Relaxed structures: ScInAlN3

One point defect at a time was put into ScInAlN3: Al vacancy; N interstitial. The perfect cell has 24 atoms. Its lattice was held, and the atoms relaxed.

A neutral N interstitial in ScInAlN3 (P3m1), 24-atom cell, relaxed in PBE (VASP):
25
Lattice="3.1507 -5.4571 0 -6.3014 0 0 0 0 -7.6897" pbc="T T T"
Al -0.063 -5.258 -7.684
Al -1.569 -2.77 -7.665
Al 1.443 -2.77 -7.665
N -0.063 -3.593 -6.57
N -4.794 -0.905 -6.581
N -1.634 -0.905 -6.581
N -3.214 -3.712 -6.45
Sc -1.646 -4.524 -5.261
Sc 1.52 -4.524 -5.261
Sc -3.214 -1.788 -5.315
Sc -0.063 -1.791 -5.276
N -0.063 -5.407 -4.07
N 3.088 -5.427 -3.999
N -1.634 -2.699 -3.98
N 1.508 -2.699 -3.98
In -4.848 -0.848 -2.683
In -1.58 -0.848 -2.683
In -3.214 -3.642 -2.627
In -0.063 -3.625 -2.572
N -3.214 -1.076 -1.368
N -1.646 -4.47 -1.087
N 1.52 -4.47 -1.087
N -0.063 -1.777 -1.133
N -3.214 -2.338 -0.897
Al 3.088 -5.447 -0.022
